Relaxed structures: AgPb4O4Cl

Biaxial strain was applied to AgPb4O4Cl in the (001) plane. Positive strain is tensile. The atoms and the rest of the lattice relaxed, so that the only stress is the imposed one.

AgPb4O4Cl (P4/n), -0.75% biaxial strain in the (001) plane, relaxed in rev-vdW-DF2 (VASP):
{"group": "P4/n", "origin": 2, "cell": {"a": 8.191, "c": 6.325}, "sites": [["Ag", "2c", 0.25, 0.25, 0.0835], ["Cl", "2c", 0.25, 0.25, 0.4875], ["O", "8g", 0.0077, 0.8409, 0.0823], ["Pb", "8g", 0.0648, 0.6015, 0.2361]]}

AgPb4O4Cl (P4/n), -1.5% biaxial strain in the (001) plane, relaxed in rev-vdW-DF2 (VASP):
{"group": "P4/n", "origin": 2, "cell": {"a": 8.129, "c": 6.351}, "sites": [["Ag", "2c", 0.25, 0.25, 0.0827], ["Cl", "2c", 0.25, 0.25, 0.4863], ["O", "8g", 0.0087, 0.841, 0.0835], ["Pb", "8g", 0.0667, 0.6004, 0.2363]]}

AgPb4O4Cl (P4/n), -2.25% biaxial strain in the (001) plane, relaxed in rev-vdW-DF2 (VASP):
{"group": "P4/n", "origin": 2, "cell": {"a": 8.067, "c": 6.368}, "sites": [["Ag", "2c", 0.25, 0.25, 0.0812], ["Cl", "2c", 0.25, 0.25, 0.4854], ["O", "8g", 0.01, 0.8413, 0.085], ["Pb", "8g", 0.0689, 0.5993, 0.2371]]}

AgPb4O4Cl (P4/n), -2.25% biaxial strain in the (001) plane, other dimensions held, relaxed in rev-vdW-DF2 (VASP):
{"group": "P4/n", "origin": 2, "cell": {"a": 8.067, "c": 6.301}, "sites": [["Ag", "2c", 0.25, 0.25, 0.0789], ["Cl", "2c", 0.25, 0.25, 0.4862], ["O", "8g", 0.0106, 0.8417, 0.0865], ["Pb", "8g", 0.0695, 0.5993, 0.2392]]}
